Relaxed structures: BaCaZr2O6

In BaCaZr2O6, every Zr atom was replaced by Nb, Ru or Hf. Each began in the structure of BaCaZr2O6, and the atoms and the lattice relaxed within its symmetry.

BaCaNb2O6 (P4/mmm), unstable to distortion according to a learned potential, relaxed in PBE (VASP):
{"group": "P4/mmm", "cell": {"a": 4.075, "c": 8.145}, "sites": [["Ba", "1a", 0, 0, 0], ["Ca", "1b", 0, 0, 0.5], ["Nb", "2h", 0.5, 0.5, 0.2568], ["O", "1c", 0.5, 0.5, 0], ["O", "1d", 0.5, 0.5, 0.5], ["O", "4i", 0, 0.5, 0.2615]]}

BaCaRu2O6 (P4/mmm), held on the lattice of BaCaZr2O6, spin-polarized, relaxed in PBE (VASP):
{"group": "P4/mmm", "cell": {"a": 4.187, "c": 8.37}, "sites": [["Ba", "1a", 0, 0, 0], ["Ca", "1b", 0, 0, 0.5], ["O", "1c", 0.5, 0.5, 0], ["O", "1d", 0.5, 0.5, 0.5], ["O", "4i", 0, 0.5, 0.2681], ["Ru", "2h", 0.5, 0.5, 0.26]]}
